Computed properties of Nb4VN5 (I4/m)

The starting structure is that of NbN (Fm-3m), with 1/5 of the Nb replaced by V in one ordered arrangement.

The geometry is from PBEsol (VASP, 520 eV cutoff) under symmetry constraints. Single-point runs followed with r2SCAN (VASP). Values from the machine-learned potential SevenNet-l3i5 follow a separate relaxation.

Computing times, on virtual CPUs of a shared server
Method | k-points | One run
PBEsol (VASP) | 8×8×8 | 6.1 min on 2 CPUs
r2SCAN (VASP) | 8×8×8 | 6.7 min on 6 CPUs
SevenNet-l3i5 | n/a | under 1 s on 1 CPU
One run is the wall time to compute the 10-atom cell from scratch, at fixed geometry with those k-points, plus any analysis of its bands, orbitals and charges, which differs between methods.

A machine-learned potential finds that this structure, once disturbed, distorts and gains at least 32 meV per atom. The density of states is a broadened average over interpolated bands, and can be 20% or more from the value at the Fermi level itself. The spins were started parallel, and another order may lie lower.

data_Nb4VN5
_symmetry_space_group_name_H-M 'I4/m'
_symmetry_Int_Tables_number 87
_cell_length_a 6.86
_cell_length_b 6.86
_cell_length_c 4.316
_cell_angle_alpha 90
_cell_angle_beta 90
_cell_angle_gamma 90
loop_
_atom_site_label
_atom_site_fract_x
_atom_site_fract_y
_atom_site_fract_z
N1 0.3956 0.2169 0
N2 0 0 0
V1 0 0 0.5
Nb1 0.0916 0.3092 0

Property | PBEsol | SevenNet-l3i5 | r2SCAN
Formation energy (eV/atom) | −1.202 | −0.929 | n/a
Spin moment per atom (μB) | 0.12 | n/a | 0.14
Volume per atom (Å³) | 10.16 | 10.58 | n/a
Bulk modulus (GPa) | n/a | 293 | n/a
Density of states at E_F (states/eV per atom) | 0.53 | n/a | 0.45

It has no band gap in PBEsol, and the states at the Fermi level are mainly Nb d and V d.

At 0 K, SevenNet-l3i5 finds it unstable, with imaginary vibration at the zone centre (down to 68i cm⁻¹).